Tl2Li2AsCl (P4mm)

This crystal was modelled from K2Li2AsCl (P4mm; itself made from KLiTe by substitution) by replacing K by Rb, then replacing Rb by Tl.

Method
GPAW relaxed the cell in PBEsol, with GPAW's PBE PAW data sets, plane waves to 550 eV, Gaussian smearing of 0.1 eV. A copy was also relaxed with the machine-learned potential MACE-MPA-0 and SCAN (VASP).

Computing times, on virtual CPUs of a shared server
Method | k-points | One run
PBEsol (GPAW) | 8×8×5 | 1.7 min on 2 CPUs
SCAN (VASP) | 8×8×5 | not given
HSE06 (VASP) | 5×5×3 | not given
MACE-MPA-0 | n/a | under 1 s on 1 CPU
One run is the wall time to compute the 6-atom cell from scratch, at fixed geometry with those k-points, plus any analysis of its bands, orbitals and charges, which differs between methods.

An atom moved by 1.0 Å as the cell relaxed, so its bonds may not be those that it was built with. The cell's proportions changed by 37% as it relaxed.

Structure
The crystal is tetragonal (P4mm). Its primitive cell in JSON:
{"lattice_angstrom": [[4.011, 0.0, 0.0], [0.0, 4.011, 0.0], [0.0, 0.0, 8.7031]], "species": ["Li", "Li", "Cl", "Tl", "Tl", "As"], "fractional": [[0.5, 0.0, 0.9849], [0.0, 0.5, 0.9849], [0.5, 0.5, 0.1333], [0.5, 0.5, 0.6636], [0.0, 0.0, 0.444], [0.0, 0.0, 0.7892]]}

Properties
Formation energy (eV/atom): PBEsol gives −0.656, MACE-MPA-0 gives −0.691
Volume per atom (Å³): PBEsol gives 23.34, MACE-MPA-0 gives 24.81, SCAN gives 23.90
Highest TO phonon at Γ (cm⁻¹): PBEsol gives 397, MACE-MPA-0 gives 352

It has no band gap in PBEsol.

Stability
At 0 K, PBEsol finds almost no stiffness against one strain.